Computed properties of In2Ga5P5As2 (R3m)

The starting structure is that of GaP (F-43m), with 2/7 of the P replaced by As and 2/7 of the Ga replaced by In in one ordered arrangement.

Structure relaxed by PBE in a DFT program. Relaxed separately: the machine-learned potential PET-OMat-S and r2SCAN+rVV10.

Computing times, on virtual CPUs of a shared Intel Xeon (Granite Rapids) server
Method | k-points | One run
PBE | 7×7×7 | 1.7 min on 16 CPUs
r2SCAN+rVV10 | 7×7×7 | 1.7 min on 8 CPUs
PET-OMat-S | n/a | under 1 s on 1 CPU
One run is the wall time to compute the 14-atom cell from scratch, at fixed geometry with those k-points, plus any analysis of its bands, orbitals and charges, which differs between methods.

The formation energy's elemental references include orthorhombic P.

data_In2Ga5P5As2
_symmetry_space_group_name_H-M 'R3m'
_symmetry_Int_Tables_number 160
_cell_length_a 4.033
_cell_length_b 4.033
_cell_length_c 69.309
_cell_angle_alpha 90
_cell_angle_beta 90
_cell_angle_gamma 120
loop_
_atom_site_label
_atom_site_fract_x
_atom_site_fract_y
_atom_site_fract_z
P1 0 0 0.0347
P2 0 0 0.7524
P3 0 0 0.4643
P4 0 0 0.8906
P5 0 0 0.6084
Ga1 0 0 0.0004
Ga2 0 0 0.4299
Ga3 0 0 0.1417
Ga4 0 0 0.8564
Ga5 0 0 0.2858
As1 0 0 0.1776
As2 0 0 0.3216
In1 0 0 0.7152
In2 0 0 0.5712

In has 4 P at 2.52 to 2.58 Å.

Property | PBE | PET-OMat-S | r2SCAN+rVV10
Formation energy (eV/atom) | −0.329 | −0.318 | −0.418
Bulk modulus (GPa) | 66 | 64 | n/a
Shear modulus (GPa) | 41 | 38 | n/a

At 0 K, PBE finds no imaginary vibration at the zone centre.